Relaxed structures: Ge5Si11

In Ge5Si11, one Si atom in 22 (site 11 of 11) was replaced by B, P or Pb. All runs used one cell of 32 atoms, in which the atoms and the lattice relaxed.

Ge5Si11 (Cm), relaxed in r2SCAN+SOC (our DFT code):
{"group": "Cm", "cell": {"a": 25.501, "b": 3.896, "c": 6.747, "beta": 95.06}, "sites": [["Ge", "2a", 0.0626, 0.5, 0.1875], ["Ge", "2a", 0.0635, 0, 0.6879], ["Ge", "2a", 0.2184, 0.5, 0.9063], ["Ge", "2a", 0.3439, 0, 0.7806], ["Ge", "2a", 0.4368, 0.5, 0.3128], ["Si", "2a", 0.0948, 0, 0.0325], ["Si", "2a", 0.0951, 0.5, 0.5309], ["Si", "2a", 0.1872, 0, 0.0662], ["Si", "2a", 0.1877, 0.5, 0.5587], ["Si", "2a", 0.2184, 0, 0.406], ["Si", "2a", 0.3114, 0, 0.434], ["Si", "2a", 0.3127, 0.5, 0.9405], ["Si", "2a", 0.342, 0.5, 0.2812], ["Si", "2a", 0.4386, 0, 0.8124], ["Si", "2a", 0.4682, 0, 0.1533], ["Si", "2a", 0.4689, 0.5, 0.6592]]}

Ge5Si11 (started in Cm), relaxed in HSE06 (our DFT code):
32
Lattice="-0.5945 -3.8944 6.719 0.594 -3.8952 -6.7195 12.7721 1.9483 -0.0003" pbc="T T T"
Ge 11.558 -1.947 -4.623
Si 1.186 -3.895 -4.431
Si 8.31 -3.894 -3.753
Si 10.655 -3.894 -3.567
Si 5.078 -1.947 -2.915
Si 7.433 -1.947 -2.728
Ge 1.804 -3.895 -2.103
Si 4.204 -3.895 -1.891
Ge 11.285 -3.894 -1.26
Ge 11.285 0.001 -1.26
Si 0.904 -5.842 -1.029
Si 0.904 -1.947 -1.028
Si 8.032 -5.842 -0.447
Si 8.032 -1.947 -0.447
Si 10.367 -5.841 -0.22
Si 10.367 -1.947 -0.22
Si 4.749 -3.895 0.398
Si 4.749 0 0.398
Ge 7.136 -3.894 0.629
Ge 7.137 0.001 0.629
Si 1.456 -5.842 1.261
Si 1.456 -1.947 1.261
Ge 3.855 -5.842 1.474
Ge 3.855 -1.947 1.475
Ge 10.964 -1.946 2.097
Si 0.591 -3.895 2.288
Si 7.716 -3.894 2.966
Si 10.061 -3.894 3.152
Si 4.484 -1.947 3.804
Si 6.839 -1.947 3.991
Ge 1.21 -3.894 4.617
Si 3.61 -3.894 4.829

Ge5Si11 (Cm), relaxed in optB88-vdW (CP2K):
{"group": "Cm", "cell": {"a": 25.739, "b": 3.932, "c": 6.81, "beta": 95.06}, "sites": [["Ge", "2a", 0.0627, 0.5, 0.1875], ["Ge", "2a", 0.064, 0, 0.6881], ["Ge", "2a", 0.2184, 0.5, 0.9065], ["Ge", "2a", 0.3441, 0, 0.7804], ["Ge", "2a", 0.4364, 0.5, 0.3128], ["Si", "2a", 0.0952, 0, 0.033], ["Si", "2a", 0.0957, 0.5, 0.5306], ["Si", "2a", 0.187, 0, 0.0676], ["Si", "2a", 0.1877, 0.5, 0.5574], ["Si", "2a", 0.2183, 0, 0.4058], ["Si", "2a", 0.3109, 0, 0.4327], ["Si", "2a", 0.3128, 0.5, 0.9415], ["Si", "2a", 0.3413, 0.5, 0.2811], ["Si", "2a", 0.4391, 0, 0.8124], ["Si", "2a", 0.468, 0, 0.1522], ["Si", "2a", 0.469, 0.5, 0.6603]]}

B substituting for Si (site 11 of 11) in Ge5Si11 (Cm), 1 in 22, relaxed in r2SCAN (our DFT code):
32
Lattice="-0.5956 -3.8402 6.6631 0.5943 -3.847 -6.6672 12.6853 1.924 -0.0085" pbc="T T T"
Ge 11.572 -1.902 -4.598
Si 1.283 -3.665 -4.493
Si 8.32 -3.84 -3.729
Si 10.675 -3.843 -3.538
Si 5.004 -1.925 -2.956
Si 7.355 -1.93 -2.733
Ge 1.773 -3.872 -2.11
Si 4.15 -3.836 -1.879
Ge 11.224 -0.002 -1.257
Ge 11.283 -3.837 -1.231
Si 0.918 -1.925 -1.018
Si 0.964 -5.764 -0.798
Si 7.981 -5.763 -0.45
Si 7.934 -1.921 -0.454
Si 10.299 -5.757 -0.215
Si 10.268 -1.93 -0.217
Si 4.66 -3.884 0.403
Si 4.671 0.044 0.411
Ge 7.035 -3.858 0.627
Ge 7.052 0.016 0.64
B 1.437 -5.764 1.245
Si 1.427 -1.92 1.271
Ge 3.562 -5.765 1.437
Ge 3.807 -1.92 1.45
Ge 10.968 -1.938 2.061
Si 0.685 -4.024 2.17
Si 7.667 -3.843 2.93
Si 9.997 -3.843 3.111
Si 4.449 -1.914 3.761
Si 6.794 -1.911 3.95
Ge 1.18 -3.813 4.557
Si 3.565 -3.849 4.788

B substituting for Si (site 11 of 11) in Ge5Si11 (Cm), 1 in 22, relaxed in PBEsol (our DFT code):
32
Lattice="-0.5943 -3.8321 6.6481 0.5927 -3.842 -6.654 12.6651 1.9212 -0.007" pbc="T T T"
Ge 11.558 -1.898 -4.588
Si 1.286 -3.652 -4.49
Si 8.314 -3.834 -3.718
Si 10.664 -3.838 -3.531
Si 4.995 -1.923 -2.954
Si 7.341 -1.93 -2.731
Ge 1.767 -3.871 -2.11
Si 4.144 -3.829 -1.876
Ge 11.21 -0.003 -1.252
Ge 11.272 -3.83 -1.226
Si 0.923 -1.923 -1.015
Si 0.969 -5.755 -0.787
Si 7.968 -5.753 -0.451
Si 7.915 -1.917 -0.454
Si 10.282 -5.746 -0.217
Si 10.245 -1.927 -0.218
Si 4.648 -3.881 0.404
Si 4.661 0.049 0.413
Ge 7.02 -3.853 0.626
Ge 7.039 0.017 0.642
B 1.433 -5.753 1.242
Si 1.417 -1.916 1.274
Ge 3.543 -5.756 1.432
Ge 3.797 -1.917 1.446
Ge 10.955 -1.935 2.056
Si 0.688 -4.024 2.159
Si 7.654 -3.836 2.926
Si 9.979 -3.835 3.104
Si 4.442 -1.908 3.754
Si 6.783 -1.906 3.939
Ge 1.177 -3.8 4.544
Si 3.562 -3.842 4.777

B substituting for Si (site 11 of 11) in Ge5Si11 (Cm), 1 in 22, relaxed in optB88-vdW (CP2K):
32
Lattice="-0.6013 -3.8773 6.7273 0.6005 -3.8808 -6.7294 12.8045 1.9409 -0.0096" pbc="T T T"
Ge 11.672 -1.919 -4.642
Si 1.295 -3.698 -4.544
Si 8.393 -3.876 -3.753
Si 10.759 -3.878 -3.571
Si 5.062 -1.943 -2.974
Si 7.427 -1.948 -2.759
Ge 1.802 -3.908 -2.131
Si 4.21 -3.872 -1.894
Ge 11.33 -0.003 -1.27
Ge 11.39 -3.874 -1.241
Si 0.934 -1.943 -1.019
Si 0.979 -5.818 -0.796
Si 8.06 -5.817 -0.463
Si 8.013 -1.939 -0.468
Si 10.384 -5.81 -0.22
Si 10.352 -1.948 -0.223
Si 4.703 -3.922 0.4
Si 4.714 0.045 0.407
Ge 7.104 -3.894 0.633
Ge 7.121 0.016 0.645
B 1.437 -5.816 1.257
Si 1.432 -1.938 1.282
Ge 3.592 -5.819 1.455
Ge 3.842 -1.938 1.466
Ge 11.062 -1.958 2.081
Si 0.691 -4.059 2.184
Si 7.735 -3.88 2.969
Si 10.075 -3.879 3.141
Si 4.5 -1.933 3.806
Si 6.859 -1.931 3.988
Ge 1.204 -3.851 4.601
Si 3.62 -3.886 4.836

P substituting for Si (site 11 of 11) in Ge5Si11 (Cm), 1 in 22, relaxed in r2SCAN (our DFT code):
32
Lattice="-0.5781 -3.9149 6.7282 0.5946 -3.8779 -6.7052 12.6765 1.9213 0.0008" pbc="T T T"
Ge 11.493 -1.943 -4.618
Si 1.204 -3.893 -4.419
Si 8.281 -3.902 -3.734
Si 10.637 -3.905 -3.546
Si 5.023 -1.956 -2.898
Si 7.378 -1.96 -2.726
Ge 1.806 -3.884 -2.081
Si 4.186 -3.905 -1.879
Ge 11.194 -0.024 -1.254
Ge 11.21 -3.915 -1.222
Si 0.914 -5.838 -1.004
Si 0.896 -1.947 -1.018
Si 7.978 -5.86 -0.424
Si 7.942 -1.967 -0.436
Si 10.306 -5.868 -0.195
Si 10.281 -1.967 -0.209
Si 4.694 -3.901 0.404
Si 4.695 -0.021 0.393
Ge 7.079 -0.006 0.643
Ge 7.077 -3.924 0.651
Si 1.467 -1.952 1.25
P 1.437 -5.855 1.273
Ge 3.839 -5.857 1.493
Ge 3.839 -1.959 1.489
Ge 10.9 -1.991 2.096
Si 0.613 -3.888 2.294
Si 7.664 -3.923 2.98
Si 10.001 -3.926 3.17
Si 4.462 -1.97 3.808
Si 6.809 -1.97 3.999
Ge 1.222 -3.926 4.639
Si 3.608 -3.915 4.837

P substituting for Si (site 11 of 11) in Ge5Si11 (Cm), 1 in 22, relaxed in PBEsol (our DFT code):
32
Lattice="-0.5756 -3.91 6.7192 0.5931 -3.8739 -6.6967 12.651 1.9175 0.0024" pbc="T T T"
Ge 11.468 -1.941 -4.611
Si 1.202 -3.886 -4.413
Si 8.269 -3.898 -3.726
Si 10.621 -3.902 -3.54
Si 5.014 -1.956 -2.895
Si 7.364 -1.96 -2.723
Ge 1.806 -3.879 -2.078
Si 4.183 -3.902 -1.878
Ge 11.171 -0.026 -1.25
Ge 11.187 -3.912 -1.218
Si 0.914 -5.832 -1.002
Si 0.895 -1.946 -1.016
Si 7.961 -5.854 -0.425
Si 7.919 -1.966 -0.436
Si 10.284 -5.864 -0.195
Si 10.254 -1.966 -0.209
Si 4.683 -3.897 0.403
Si 4.684 -0.021 0.393
Ge 7.066 -0.006 0.645
Ge 7.062 -3.922 0.652
Si 1.463 -1.95 1.249
P 1.433 -5.847 1.272
Ge 3.829 -5.851 1.491
Ge 3.831 -1.957 1.489
Ge 10.875 -1.992 2.093
Si 0.611 -3.887 2.29
Si 7.646 -3.92 2.979
Si 9.978 -3.923 3.168
Si 4.458 -1.967 3.804
Si 6.8 -1.967 3.994
Ge 1.224 -3.921 4.632
Si 3.608 -3.911 4.83

P substituting for Si (site 11 of 11) in Ge5Si11 (Cm), 1 in 22, relaxed in HSE06 (our DFT code):
32
Lattice="-0.5931 -3.8977 6.7184 0.5943 -3.8891 -6.7132 12.6985 1.9447 -0.007" pbc="T T T"
Ge 11.509 -1.932 -4.631
Si 1.203 -3.901 -4.428
Si 8.289 -3.892 -3.747
Si 10.645 -3.891 -3.561
Si 5.029 -1.947 -2.908
Si 7.387 -1.949 -2.74
Ge 1.805 -3.88 -2.091
Si 4.188 -3.897 -1.895
Ge 11.215 -0.004 -1.263
Ge 11.22 -3.893 -1.239
Si 0.908 -5.835 -1.017
Si 0.898 -1.946 -1.022
Si 7.949 -1.949 -0.451
Si 7.979 -5.841 -0.447
Si 10.308 -5.845 -0.219
Si 10.289 -1.945 -0.225
Si 4.694 -3.888 0.388
Si 4.7 -0.01 0.388
Ge 7.079 -3.905 0.634
Ge 7.087 0.009 0.637
Si 1.462 -1.948 1.246
P 1.43 -5.843 1.262
Ge 3.828 -5.843 1.474
Ge 3.838 -1.948 1.481
Ge 10.906 -1.964 2.081
Si 0.602 -3.883 2.283
Si 7.664 -3.898 2.964
Si 10.003 -3.898 3.151
Si 4.463 -1.948 3.801
Si 6.811 -1.947 3.987
Ge 1.212 -3.907 4.625
Si 3.6 -3.891 4.822

P substituting for Si (site 11 of 11) in Ge5Si11 (Cm), 1 in 22, relaxed in optB88-vdW (CP2K):
32
Lattice="-0.5822 -3.9521 6.7958 0.5982 -3.9146 -6.7726 12.8054 1.9406 0.0048" pbc="T T T"
Ge 11.592 -1.962 -4.664
Si 1.205 -3.934 -4.47
Si 8.356 -3.939 -3.759
Si 10.723 -3.941 -3.576
Si 5.089 -1.975 -2.912
Si 7.457 -1.978 -2.746
Ge 1.835 -3.922 -2.102
Si 4.248 -3.942 -1.894
Ge 11.307 -0.022 -1.264
Ge 11.321 -3.952 -1.232
Si 0.926 -5.896 -1.01
Si 0.909 -1.966 -1.022
Si 8.061 -5.914 -0.437
Si 8.03 -1.984 -0.447
Si 10.398 -5.923 -0.199
Si 10.376 -1.984 -0.212
Si 4.744 -3.934 0.4
Si 4.745 -0.022 0.391
Ge 7.155 -0.007 0.649
Ge 7.153 -3.958 0.657
P 1.44 -5.91 1.284
Si 1.468 -1.971 1.259
Ge 3.892 -5.911 1.511
Ge 3.872 -1.976 1.506
Ge 10.997 -2.007 2.12
Si 0.612 -3.919 2.313
Si 7.739 -3.961 3.022
Si 10.089 -3.962 3.206
Si 4.522 -1.989 3.858
Si 6.881 -1.989 4.044
Ge 1.247 -3.965 4.687
Si 3.664 -3.952 4.891

Pb substituting for Si (site 11 of 11) in Ge5Si11 (Cm), 1 in 22, relaxed in r2SCAN (our DFT code):
32
Lattice="-0.5992 -3.9287 6.7766 0.5989 -3.9283 -6.7765 12.8452 1.9647 -0.0031" pbc="T T T"
Ge 11.57 -1.99 -4.655
Si 1.111 -4.06 -4.399
Si 8.296 -3.93 -3.795
Si 10.623 -3.93 -3.608
Si 5.144 -1.959 -2.903
Si 7.497 -1.957 -2.726
Ge 1.808 -3.931 -2.122
Si 4.229 -3.933 -1.907
Ge 11.31 -3.933 -1.311
Ge 11.353 0.005 -1.276
Si 0.853 -5.896 -1.196
Si 0.903 -1.962 -1.041
Si 8.078 -5.894 -0.453
Si 8.141 -1.963 -0.449
Si 10.427 -5.894 -0.226
Si 10.469 -1.963 -0.221
Si 4.828 -3.902 0.393
Si 4.818 -0.025 0.387
Ge 7.219 -3.907 0.624
Ge 7.202 -0.021 0.613
Pb 1.48 -5.892 1.276
Si 1.455 -1.964 1.274
Ge 4.11 -5.892 1.508
Ge 3.877 -1.964 1.491
Ge 10.983 -1.938 2.128
Si 0.518 -3.795 2.382
Si 7.76 -3.926 2.989
Si 10.118 -3.927 3.179
Si 4.501 -1.969 3.838
Si 6.864 -1.971 4.026
Ge 1.21 -3.927 4.655
Si 3.62 -3.924 4.869

Pb substituting for Si (site 11 of 11) in Ge5Si11 (Cm), 1 in 22, relaxed in PBEsol (our DFT code):
32
Lattice="-0.5984 -3.9237 6.768 0.5982 -3.9232 -6.7678 12.8206 1.9622 -0.0039" pbc="T T T"
Ge 11.543 -1.988 -4.649
Si 1.106 -4.056 -4.394
Si 8.27 -3.924 -3.791
Si 10.594 -3.924 -3.605
Si 5.135 -1.956 -2.893
Si 7.484 -1.953 -2.721
Ge 1.808 -3.925 -2.12
Si 4.224 -3.928 -1.904
Ge 11.288 -3.929 -1.312
Ge 11.332 0.006 -1.276
Si 0.853 -5.889 -1.196
Si 0.904 -1.96 -1.04
Si 8.061 -5.886 -0.454
Si 8.133 -1.961 -0.45
Si 10.406 -5.886 -0.227
Si 10.455 -1.961 -0.22
Si 4.819 -3.895 0.391
Si 4.807 -0.029 0.384
Ge 7.207 -3.9 0.621
Ge 7.189 -0.023 0.609
Pb 1.478 -5.884 1.275
Si 1.451 -1.961 1.271
Ge 4.11 -5.885 1.509
Ge 3.868 -1.962 1.491
Ge 10.958 -1.934 2.127
Si 0.515 -3.788 2.379
Si 7.743 -3.922 2.985
Si 10.096 -3.922 3.175
Si 4.493 -1.967 3.834
Si 6.851 -1.97 4.021
Ge 1.211 -3.924 4.649
Si 3.614 -3.918 4.862

Pb substituting for Si (site 11 of 11) in Ge5Si11 (Cm), 1 in 22, relaxed in r2SCAN+SOC (our DFT code):
32
Lattice="-0.5989 -3.9276 6.7747 0.5988 -3.9272 -6.7745 12.8428 1.964 -0.003" pbc="T T T"
Ge 11.569 -1.989 -4.653
Si 1.112 -4.057 -4.398
Si 8.295 -3.928 -3.794
Si 10.623 -3.928 -3.607
Si 5.142 -1.959 -2.903
Si 7.495 -1.957 -2.725
Ge 1.808 -3.929 -2.121
Si 4.229 -3.931 -1.906
Ge 11.309 -3.932 -1.31
Ge 11.351 0.004 -1.276
Si 0.854 -5.894 -1.193
Si 0.903 -1.962 -1.04
Si 8.076 -5.892 -0.453
Si 8.138 -1.963 -0.448
Si 10.425 -5.893 -0.226
Si 10.466 -1.962 -0.22
Si 4.826 -3.902 0.394
Si 4.816 -0.025 0.387
Ge 7.217 -3.907 0.624
Ge 7.2 -0.021 0.613
Pb 1.476 -5.891 1.275
Si 1.456 -1.963 1.274
Ge 4.103 -5.891 1.507
Ge 3.877 -1.964 1.49
Ge 10.983 -1.938 2.128
Si 0.52 -3.797 2.38
Si 7.759 -3.925 2.988
Si 10.116 -3.926 3.178
Si 4.501 -1.968 3.837
Si 6.863 -1.97 4.025
Ge 1.211 -3.927 4.654
Si 3.62 -3.923 4.867

Pb substituting for Si (site 11 of 11) in Ge5Si11 (Cm), 1 in 22, relaxed in HSE06 (our DFT code):
32
Lattice="-0.5995 -3.9259 6.7729 0.5987 -3.9266 -6.7733 12.8646 1.9644 -0.0014" pbc="T T T"
Ge 11.587 -1.988 -4.651
Si 1.112 -4.057 -4.399
Si 8.307 -3.927 -3.79
Si 10.636 -3.927 -3.605
Si 5.153 -1.958 -2.9
Si 7.506 -1.955 -2.723
Ge 1.814 -3.927 -2.121
Si 4.237 -3.93 -1.906
Ge 11.329 -3.93 -1.31
Ge 11.37 0.005 -1.274
Si 0.856 -5.892 -1.193
Si 0.904 -1.961 -1.039
Si 8.09 -5.89 -0.454
Si 8.153 -1.962 -0.449
Si 10.44 -5.89 -0.226
Si 10.482 -1.961 -0.22
Si 4.835 -3.9 0.392
Si 4.825 -0.025 0.386
Ge 7.228 -3.905 0.624
Ge 7.212 -0.02 0.614
Pb 1.481 -5.889 1.276
Si 1.459 -1.962 1.273
Ge 4.107 -5.889 1.507
Ge 3.883 -1.963 1.491
Ge 11 -1.936 2.129
Si 0.519 -3.795 2.378
Si 7.772 -3.924 2.99
Si 10.131 -3.924 3.178
Si 4.511 -1.967 3.838
Si 6.874 -1.969 4.025
Ge 1.215 -3.926 4.653
Si 3.628 -3.921 4.865

Pb substituting for Si (site 11 of 11) in Ge5Si11 (Cm), 1 in 22, relaxed in optB88-vdW (CP2K):
32
Lattice="-0.6048 -3.967 6.8421 0.6047 -3.9666 -6.8419 12.9697 1.9836 -0.0029" pbc="T T T"
Ge 11.67 -2.011 -4.7
Si 1.12 -4.097 -4.45
Si 8.374 -3.968 -3.822
Si 10.711 -3.968 -3.642
Si 5.207 -1.978 -2.922
Si 7.572 -1.977 -2.75
Ge 1.833 -3.972 -2.145
Si 4.289 -3.971 -1.924
Ge 11.418 -3.971 -1.326
Ge 11.461 0.004 -1.288
Si 0.867 -5.953 -1.2
Si 0.917 -1.981 -1.042
Si 8.161 -5.951 -0.467
Si 8.225 -1.983 -0.462
Si 10.517 -5.952 -0.232
Si 10.56 -1.982 -0.226
Si 4.876 -3.94 0.39
Si 4.865 -0.027 0.384
Ge 7.292 -3.945 0.628
Ge 7.274 -0.022 0.618
Pb 1.492 -5.949 1.287
Si 1.454 -1.983 1.29
Ge 4.143 -5.95 1.523
Ge 3.911 -1.984 1.507
Ge 11.078 -1.956 2.148
Si 0.521 -3.835 2.396
Si 7.834 -3.965 3.029
Si 10.202 -3.965 3.212
Si 4.558 -1.988 3.885
Si 6.934 -1.99 4.067
Ge 1.23 -3.963 4.698
Si 3.673 -3.962 4.917
